Relaxed structures: MgCdZn2S4

In MgCdZn2S4, every Mg atom was replaced by Be or Ca. Each began in the structure of MgCdZn2S4, and the atoms and the lattice relaxed within its symmetry.

MgCdZn2S4 (Amm2), relaxed in vdW-DF2 (VASP):
{"group": "Amm2", "cell": {"a": 4.046, "b": 8.094, "c": 11.539}, "sites": [["Cd", "2a", 0, 0, 0.7523], ["Mg", "2a", 0, 0, 0.2482], ["S", "2b", 0.5, 0, 0.1215], ["S", "2b", 0.5, 0, 0.6126], ["S", "4d", 0, 0.2398, 0.3827], ["Zn", "4e", 0.5, 0.2489, 0.9999]]}

MgCdZn2S4 (Amm2), relaxed in r2SCAN+D3(BJ)-ATM (our DFT code):
{"group": "Amm2", "cell": {"a": 3.912, "b": 7.819, "c": 11.224}, "sites": [["Cd", "2a", 0, 0, 0.7516], ["Mg", "2a", 0, 0, 0.2486], ["S", "2b", 0.5, 0, 0.1182], ["S", "2b", 0.5, 0, 0.6123], ["S", "4d", 0, 0.2429, 0.3847], ["Zn", "4e", 0.5, 0.2488, 0.9999]]}

BeCdZn2S4 (Amm2), relaxed in PBEsol (our DFT code):
{"group": "Amm2", "cell": {"a": 3.771, "b": 7.628, "c": 10.682}, "sites": [["Be", "2a", 0, 0, 0.2505], ["Cd", "2a", 0, 0, 0.757], ["S", "2b", 0.5, 0, 0.1349], ["S", "2b", 0.5, 0, 0.6127], ["S", "4d", 0, 0.2219, 0.3727], ["Zn", "4e", 0.5, 0.248, 0.9997]]}

BeCdZn2S4 (Amm2), relaxed in vdW-DF2 (VASP):
{"group": "Amm2", "cell": {"a": 3.917, "b": 7.902, "c": 11.07}, "sites": [["Be", "2a", 0, 0, 0.2537], ["Cd", "2a", 0, 0, 0.756], ["S", "2b", 0.5, 0, 0.1369], ["S", "2b", 0.5, 0, 0.6124], ["S", "4d", 0, 0.2199, 0.3709], ["Zn", "4e", 0.5, 0.2488, 0.9996]]}

CaCdZn2S4 (Amm2), relaxed in PBEsol (our DFT code):
{"group": "Amm2", "cell": {"a": 3.97, "b": 7.903, "c": 11.713}, "sites": [["Ca", "2a", 0, 0, 0.247], ["Cd", "2a", 0, 0, 0.7525], ["S", "2b", 0.5, 0, 0.1022], ["S", "2b", 0.5, 0, 0.6145], ["S", "4d", 0, 0.2449, 0.8922], ["Zn", "4e", 0.5, 0.2495, 0.4997]]}

CaCdZn2S4 (Amm2), relaxed in vdW-DF2 (VASP):
{"group": "Amm2", "cell": {"a": 4.135, "b": 8.225, "c": 12.071}, "sites": [["Ca", "2a", 0, 0, 0.2477], ["Cd", "2a", 0, 0, 0.7517], ["S", "2b", 0.5, 0, 0.1065], ["S", "2b", 0.5, 0, 0.6136], ["S", "4d", 0, 0.2471, 0.8906], ["Zn", "4e", 0.5, 0.2481, 0.9997]]}

CaCdZn2S4 (Amm2), relaxed in r2SCAN+D3(BJ)-ATM (our DFT code):
{"group": "Amm2", "cell": {"a": 3.984, "b": 7.934, "c": 11.762}, "sites": [["Ca", "2a", 0, 0, 0.2473], ["Cd", "2a", 0, 0, 0.7523], ["S", "2b", 0.5, 0, 0.1025], ["S", "2b", 0.5, 0, 0.614], ["S", "4d", 0, 0.2449, 0.8922], ["Zn", "4e", 0.5, 0.2499, 0.4997]]}
